Relaxed structures: BiTaO4

In BiTaO4, every Bi atom was replaced by P, As or Sb. Each began in the structure of BiTaO4, and the atoms and the lattice relaxed within its symmetry.

PTaO4 (Amm2), relaxed in PBEsol:
{"group": "Amm2", "cell": {"a": 6.594, "b": 5.481, "c": 5.479}, "sites": [["O", "4c", 0.1855, 0, 0.309], ["O", "4e", 0.5, 0.2462, 0.0505], ["P", "2a", 0, 0, 0.1411], ["Ta", "2b", 0.5, 0, 0.3197]]}

AsTaO4 (Pnc2), unstable to distortion according to a learned potential, relaxed in r2SCAN:
{"group": "Pnc2", "cell": {"a": 5.24, "b": 5.152, "c": 5.661}, "sites": [["As", "2a", 0, 0, 0.0625], ["O", "4c", 0.1842, 0.1669, 0.2822], ["O", "4c", 0.3573, 0.7489, 0.0868], ["Ta", "2b", 0.5, 0, 0.379]]}

AsTaO4 (Pnc2), unstable to distortion according to a learned potential, relaxed in PBEsol:
{"group": "Pnc2", "cell": {"a": 5.201, "b": 5.083, "c": 5.645}, "sites": [["As", "2a", 0, 0, 0.057], ["O", "4c", 0.184, 0.1748, 0.2848], ["O", "4c", 0.3531, 0.7469, 0.5875], ["Ta", "2b", 0.5, 0, 0.3782]]}
